Relaxed structures: WMo5N6

A uniaxial stress strained WMo5N6 along [010]. Positive strain is tensile. Indices refer to the conventional cell of the ordered crystal (C2/m). On the hexagonal axes of the simpler crystal in which Mo and W aren't told apart, [010] is of the type <11-20>. The atoms and the rest of the lattice relaxed, so that the only stress is the imposed one.

WMo5N6 (C2/m), -2% uniaxial strain along [010], relaxed in PBEsol:
{"group": "C2/m", "cell": {"a": 14.805, "b": 2.77, "c": 5.681, "beta": 90.05}, "sites": [["Mo", "2c", 0, 0, 0.5], ["Mo", "4i", 0.1666, 0.5, 0.5], ["Mo", "4i", 0.1676, 0.5, 0], ["N", "4i", 0.0563, 0.5, 0.7518], ["N", "4i", 0.1092, 0, 0.2482], ["N", "4i", 0.2235, 0, 0.7482], ["W", "2a", 0, 0, 0]]}

WMo5N6 (C2/m), -1% uniaxial strain along [010], relaxed in PBEsol:
{"group": "C2/m", "cell": {"a": 14.761, "b": 2.799, "c": 5.67, "beta": 90.04}, "sites": [["Mo", "2c", 0, 0, 0.5], ["Mo", "4i", 0.1667, 0.5, 0.4999], ["Mo", "4i", 0.1674, 0.5, 0], ["N", "4i", 0.0556, 0.5, 0.7518], ["N", "4i", 0.1098, 0, 0.2483], ["N", "4i", 0.2229, 0, 0.7483], ["W", "2a", 0, 0, 0]]}

WMo5N6 (C2/m), +1% uniaxial strain along [010], relaxed in PBEsol:
{"group": "C2/m", "cell": {"a": 14.67, "b": 2.855, "c": 5.647, "beta": 90.01}, "sites": [["Mo", "2c", 0, 0, 0.5], ["Mo", "4i", 0.1668, 0.5, 0.4999], ["Mo", "4i", 0.1672, 0.5, 0.9999], ["N", "4i", 0.0544, 0.5, 0.752], ["N", "4i", 0.1109, 0, 0.2485], ["N", "4i", 0.2218, 0, 0.7485], ["W", "2a", 0, 0, 0]]}

WMo5N6 (C2/m), +2% uniaxial strain along [010], relaxed in PBEsol:
{"group": "C2/m", "cell": {"a": 14.626, "b": 2.883, "c": 5.636, "beta": 90.0}, "sites": [["Mo", "2c", 0, 0, 0.5], ["Mo", "4i", 0.1669, 0.5, 0.5], ["Mo", "4i", 0.1672, 0.5, 0.0001], ["N", "4i", 0.0538, 0.5, 0.2479], ["N", "4i", 0.1114, 0, 0.7515], ["N", "4i", 0.2212, 0, 0.2515], ["W", "2a", 0, 0, 0]]}

WMo5N6 (C2/m), +2% uniaxial strain along [010], other dimensions held, relaxed in PBEsol:
{"group": "C2/m", "cell": {"a": 14.715, "b": 2.883, "c": 5.658, "beta": 90.02}, "sites": [["Mo", "2c", 0, 0, 0.5], ["Mo", "4i", 0.1669, 0.5, 0.4999], ["Mo", "4i", 0.1672, 0.5, 0.9999], ["N", "4i", 0.0541, 0.5, 0.7523], ["N", "4i", 0.1111, 0, 0.2483], ["N", "4i", 0.2215, 0, 0.7483], ["W", "2a", 0, 0, 0]]}
